Relaxed structures: ScAlB2N4

The Sc and Al atoms of ScAlB2N4 were arranged in different patterns on the sites that they share. All patterns used one cell of 24 atoms with 6 of these sites, and the atoms and the lattice relaxed.

ScAlB2N4 (P1), P1 order with 56% unlike pairs, relaxed in PBEsol (Quantum ESPRESSO) (doubtful: the cells may differ in a second way, such as a distortion that only some of them made, so their differences needn't come from the stated change):
24
Lattice="-0.6341 -3.4859 -4.659 6.0584 4.4678 -0.1053 -0.9947 -6.8982 4.6739" pbc="T T T"
N 1.689 -2.084 -3.16
N 4.904 1.309 -2.75
Sc -0.518 -5.267 -2.53
B 2.846 -2.266 -2.313
Al 0.109 -1.703 -2.235
N 2.734 -2.107 -0.888
N 3.304 1.352 -0.851
N 2.391 -5.601 -0.805
N -0.817 -8.921 -0.482
N -0.153 -5.364 -0.498
N 0.278 -1.656 -0.266
Sc 4.589 -2.483 -0.242
Sc 5.139 1.002 -0.21
Al 4.042 -5.759 -0.013
B 1.23 -5.484 0.046
B 1.74 -1.912 0.109
B 2.187 1.382 0.05
N 1.317 -5.461 1.5
N 2.001 -1.981 1.528
N 4.526 -2.398 1.877
N 4.904 0.886 1.901
Al -0.37 -5.364 2.29
B 2.454 -5.507 2.389
B 3.131 -2.157 2.409
